ScBi3V2O9 (C2/m)

ScBi3V2O9 was modelled from ScBi3Fe2O9 (C2/m; itself made from BiFeO3 by substitution) by replacing Fe by V.

How was it computed?
The geometry is from PBEsol (our DFT code, 420 eV cutoff) under symmetry constraints. Single-point runs followed with the hybrid HSE06 (our DFT code). Values from the machine-learned potential MACE-MPA-0 follow a separate relaxation.

Computing times, on virtual CPUs of a shared AMD EPYC server
Method | k-points | One run
PBEsol (our DFT code) | 6×6×8 | 72 s on 2 CPUs
r2SCAN (VASP) | 6×6×8 | not given
HISS (our DFT code) | 4×4×5 | 1.7 min on 6 CPUs
HSE06 (our DFT code) | 6×6×8 | 1.7 min on 16 CPUs
MACE-MPA-0 | n/a | under 1 s on 1 CPU
PBEsol+DMFT (w2dynamics) | 8×6×6 | not given
One run is the wall time to compute the 15-atom cell from scratch, at fixed geometry with those k-points, plus any analysis of its bands, orbitals and charges, which differs between methods. DMFT's k-points and times are for primitive cells, which can have fewer atoms, and one run covers its bands and all the iterations of its loop.

A machine-learned potential finds that this structure, once disturbed, distorts and gains at least 140 meV per atom. HSE06 tends to make a metal's bands too wide and its moments too large, so a GGA is often nearer to measurement. The density of states is a broadened average over interpolated bands, and can be 20% or more from the value at the Fermi level itself. The spins were started parallel, and another order may lie lower. A review of the runs doubts the band gap from HSE06 (our DFT code) and HISS (our DFT code), as the run may have ended in a false, metastable or unconverged electronic or spin state.

Where are the atoms?
data_ScBi3V2O9
_symmetry_space_group_name_H-M 'C2/m'
_symmetry_Int_Tables_number 12
_cell_length_a 16.838
_cell_length_b 5.473
_cell_length_c 4.065
_cell_angle_alpha 90
_cell_angle_beta 94.41
_cell_angle_gamma 90
loop_
_atom_site_label
_atom_site_fract_x
_atom_site_fract_y
_atom_site_fract_z
O1 0.3302 0 0.0355
O2 0.25 0.25 0.5
O3 0 0 0
O4 0.0935 0.2522 0.435
Sc1 0 0 0.5
V1 0.3248 0 0.4706
Bi1 0.1562 0 0.1002
Bi2 0 0.5 0

What does the calculation predict?
Method | Formation energy (eV/atom) | Spin moment per atom (μB) | Volume per atom (Å³) | Density of states within 0.4 eV of E_F (states/eV per atom)
PBEsol | −1.887 | 0.09 | 12.45 | 0.43
HSE06 | n/a | 0.13 | n/a | 0.15
MACE-MPA-0 | n/a | n/a | 13.40 | n/a

It has no band gap in PBEsol, and the states at the Fermi level are mainly V d and Bi p. It has none in HSE06 either. Dynamical mean-field theory (PBEsol+DMFT in w2dynamics; U = 5.8 eV and J = 0.64 eV on V d; a static U of 8 eV on O p) describes the paramagnet at 600 K. Such results depend on U and J, and some true Mott insulators stay metals. The paramagnet is a metal whose quasiparticles are damped, so its mass enhancement is rough. It has a mass enhancement of 2.9 and unscreened d moments of up to 1.4 μB.

What is known of its stability?
At 0 K, MACE-MPA-0 finds it unstable, with imaginary vibration at the zone centre (down to 167i cm⁻¹).